Crystal record: BaLa3Ni2O8 (Amm2)

The starting structure is Materials Project mp-1227939.

Method
VASP relaxed the atoms and the lattice in PBE+U, with PBE PAW potentials (O, Ni_pv, Ba_sv_GW, La), a 520 eV cutoff, Gaussian smearing of 0.05 eV, U = 6.2 eV on Ni d and 4×5×5 k-points along the computed cell's own vectors. r2SCAN was run once at that geometry, with no U, from the same starting spins. The spins are collinear and spin–orbit coupling is left out, so no moment has an orbital part. An atom's moment is the part within a sphere round it, so the atoms' moments needn't add up to the cell's. In a test, such moments on V to Ni lay typically 0.2 to 0.4 μB from measured ordered moments. In a test, a search of spin orders like the one below ended with antiparallel spins for three in four known antiferromagnets, and with parallel ones for seven in eight ferromagnets.

Computing times, on virtual CPUs of a shared server
Method | k-points | Work | Runs | Total CPU time
PBE+U (VASP) | 4×5×5 | 1 cell of 14 atoms, relaxed | 11 | 16 h
r2SCAN (VASP) | 4×5×5 | 1 cell of 14 atoms, fixed geometry | 1 | 47 min
A total includes any relaxation, mostly from another method's geometry, and further runs for band edges, spin states, other properties or references, whose cells and meshes can differ.

A machine-learned potential finds that the relaxed structure, once disturbed, distorts and gains about 6 meV per atom or more. The PBE+U formation energy is against the pure elements, each relaxed by the same method but with no U on Ni. It includes the fitted corrections of Wang et al. (2021) that the Materials Project uses: −0.687 eV for each O and −2.541 eV for each Ni. In a test on known compounds, such values lay typically 0.05 eV per atom from measured enthalpies, and over 0.18 in one case of ten. It doesn't show whether the crystal is stable against other compounds.

Results
Property | Method and value
Net spin moment of the 14-atom cell | PBE+U gives 3.00 μB, r2SCAN gives 3.00 μB
Formation energy | PBE+U gives −2.860 eV/atom
Volume | PBE+U gives 13.88 Å³ per atom

In PBE+U the state given has parallel spins, and a gap at the computed k-points. Its spins started with sizes of 3 μB on Ni. The crystal was first relaxed from a start with parallel spins, and two other patterns of signs were then tried at that geometry. The first state is the one given. The nearest other had antiparallel spins that cancel, and lay within 1 meV per atom of Ni of it, above or below. So small a difference leaves the true order open. The relaxation kept the symmetry of the atoms and their starting spins. Any distortions of under 0.02 Å were then averaged out.

Structure
The crystal is orthorhombic, Amm2 (No. 38), with a = 5.517 Å, b = 5.483 Å, c = 12.844 Å. These and the sites are of the conventional cell, and the computed one has 14 atoms.

Element | Site | Position | Spin moment in PBE+U (μB) | Spin moment in r2SCAN (μB)
O | 2a | 0, 0, 0.8176 | 0.04 | 0.07
O | 2b | 1/2, 0, 0.3417 | −0.02 | 0.05
O | 2b | 1/2, 0, 0.6772 | 0.01 | 0.04
O | 2a | 0, 0, 0.1763 | 0.06 | 0.10
O | 8f | 0.2383, 0.2489, 0.4939 | −0.05 | 0.01
Ni | 2b | 1/2, 0, 0.5022 | 1.66 | 1.46
Ni | 2a | 0, 0, 0.0037 | 1.46 | 1.20
Ba | 2b | 1/2, 0, 0.1445 | 0.00 | 0.00
La | 2a | 0, 0, 0.6376 | 0.01 | 0.00
La | 2a | 0, 0, 0.3603 | 0.01 | 0.01
La | 2b | 1/2, 0, 0.8636 | 0.00 | 0.00